Relaxed structures: Rb2NaMgF6

In Rb2NaMgF6, one Rb atom in 6 was replaced by Cs or Ba. All runs used one cell of 30 atoms, in which the atoms and the lattice relaxed.

Rb2NaMgF6 (I4/mmm), relaxed in r2SCAN (VASP):
{"group": "I4/mmm", "cell": {"a": 5.966, "c": 8.431}, "sites": [["F", "4e", 0, 0, 0.2667], ["F", "8h", 0.2333, 0.2333, 0.5], ["Mg", "2b", 0, 0, 0.5], ["Na", "2a", 0, 0, 0], ["Rb", "4d", 0, 0.5, 0.25]]}

Rb2NaMgF6 (started in I4/mmm), relaxed in PBEsol (VASP):
{"group": "Fm-3m", "cell": {"a": 8.468}, "sites": [["F", "24e", 0, 0, 0.2669], ["Mg", "4b", 0, 0, 0.5], ["Na", "4a", 0, 0, 0], ["Rb", "8c", 0.25, 0.25, 0.25]]}

Cs substituting for Rb in Rb2NaMgF6 (I4/mmm), 1 in 6, relaxed in r2SCAN (VASP):
{"group": "I-4m2", "cell": {"a": 5.987, "c": 25.43}, "sites": [["Cs", "2b", 0, 0, 0.5], ["F", "4f", 0, 0.5, 0.1727], ["F", "4f", 0, 0.5, 0.5064], ["F", "4f", 0, 0.5, 0.6619], ["F", "8h", 0.2329, 0.2671, 0.25], ["F", "16j", 0.2309, 0.265, 0.9151], ["Mg", "2c", 0, 0.5, 0.25], ["Mg", "4f", 0, 0.5, 0.5846], ["Na", "2d", 0, 0.5, 0.75], ["Na", "4f", 0, 0.5, 0.084], ["Rb", "2a", 0, 0, 0], ["Rb", "4e", 0, 0, 0.1673], ["Rb", "4e", 0, 0, 0.3326]]}

Cs substituting for Rb in Rb2NaMgF6 (I4/mmm), 1 in 6, relaxed in PBEsol (VASP):
{"group": "I-4m2", "cell": {"a": 6.005, "c": 25.505}, "sites": [["Cs", "2b", 0, 0, 0.5], ["F", "4f", 0, 0.5, 0.1727], ["F", "4f", 0, 0.5, 0.5063], ["F", "4f", 0, 0.5, 0.6617], ["F", "8h", 0.2327, 0.2673, 0.25], ["F", "16j", 0.2311, 0.2655, 0.9154], ["Mg", "2c", 0, 0.5, 0.25], ["Mg", "4f", 0, 0.5, 0.5844], ["Na", "2d", 0, 0.5, 0.75], ["Na", "4f", 0, 0.5, 0.0839], ["Rb", "2a", 0, 0, 0], ["Rb", "4e", 0, 0, 0.1671], ["Rb", "4e", 0, 0, 0.3327]]}

Ba substituting for Rb in Rb2NaMgF6 (I4/mmm), 1 in 6, relaxed in r2SCAN (VASP):
{"group": "I-4m2", "cell": {"a": 5.936, "c": 25.199}, "sites": [["Ba", "2b", 0, 0, 0.5], ["F", "4f", 0, 0.5, 0.172], ["F", "4f", 0, 0.5, 0.5034], ["F", "4f", 0, 0.5, 0.6595], ["F", "8h", 0.2341, 0.2659, 0.25], ["F", "16j", 0.2264, 0.257, 0.5782], ["Mg", "2c", 0, 0.5, 0.25], ["Mg", "4f", 0, 0.5, 0.582], ["Na", "2d", 0, 0.5, 0.75], ["Na", "4f", 0, 0.5, 0.0847], ["Rb", "2a", 0, 0, 0], ["Rb", "4e", 0, 0, 0.1656], ["Rb", "4e", 0, 0, 0.3327]]}

Ba substituting for Rb in Rb2NaMgF6 (I4/mmm), 1 in 6, relaxed in PBEsol (VASP):
{"group": "I-4m2", "cell": {"a": 5.951, "c": 25.273}, "sites": [["Ba", "2b", 0, 0, 0.5], ["F", "4f", 0, 0.5, 0.1721], ["F", "4f", 0, 0.5, 0.503], ["F", "4f", 0, 0.5, 0.6589], ["F", "8h", 0.2341, 0.2659, 0.25], ["F", "16j", 0.2253, 0.2559, 0.5773], ["Mg", "2c", 0, 0.5, 0.25], ["Mg", "4f", 0, 0.5, 0.5815], ["Na", "2d", 0, 0.5, 0.75], ["Na", "4f", 0, 0.5, 0.0849], ["Rb", "2a", 0, 0, 0], ["Rb", "4e", 0, 0, 0.1663], ["Rb", "4e", 0, 0, 0.3327]]}
